Crystal record: LuSiGeTaO8 (I-4m2)

LuSiGeTaO8 was modelled from ScSi2TaO8 (I-4m2; itself made from ZrSiO4 by substitution) by replacing Sc by Al, then replacing 50% of the Si by Ge in an ordered pattern, then replacing Al by Lu.

Structure relaxed by r2SCAN in the program VASP. Also run on that structure: the hybrid HSE06 (VASP). Relaxed separately: LDA (GPAW).

Computing times, on virtual CPUs of a shared server
Method | k-points | One run
r2SCAN (VASP) | 6×6×6 | not given
r2SCAN (GPAW) | 6×6×6 | 10 min on 8 CPUs
LDA (GPAW) | 6×6×6 | 4.8 min on 2 CPUs
SCAN (GPAW) | 6×6×6 | 7.9 min on 8 CPUs
HSE06 (VASP) | 3×3×3 | not given
One run is the wall time to compute the 12-atom cell from scratch, at fixed geometry with those k-points, plus any analysis of its bands, orbitals and charges, which differs between methods.

The crystal is tetragonal (I-4m2). Its primitive cell in extended XYZ format, in Å:
12
Lattice="3.339 -3.339 3.0407 -3.339 3.339 3.0407 -3.339 -3.339 -3.0407" pbc="T T T"
O -2.148 -3.339 -1.265
O 0 -2.061 0.489
O 0 -4.617 0.489
O -1.191 0 1.776
O 0 -1.191 4.305
O -1.278 -3.339 2.552
O 1.278 -3.339 2.552
O -3.339 -2.148 1.265
Ge 0 0 3.041
Si 0 -3.339 1.52
Lu -3.339 0 1.52
Ta 0 0 0

Lu has 8 O at 2.16 to 2.38 Å; Ta has 8 O at 2.12 to 2.14 Å; Si has 4 O at 1.64 Å.

At 0 K, the machine-learned potential SevenNet-0 finds no imaginary vibration at the zone centre.

Property | Method and value
Band gap (eV) | r2SCAN gives 3.86, HSE06 gives 5.13, LDA gives 3.45
Formation energy (eV/atom) | r2SCAN gives −2.925, LDA gives −2.993
Volume per atom (Å³) | r2SCAN gives 11.30, LDA gives 11.02
Harmonic-mean electron mass (m_e) | r2SCAN gives 1.797, LDA gives 1.443

In r2SCAN the gap is indirect; the valence edge is mainly O p and Lu f; the conduction edge is mainly Ta d.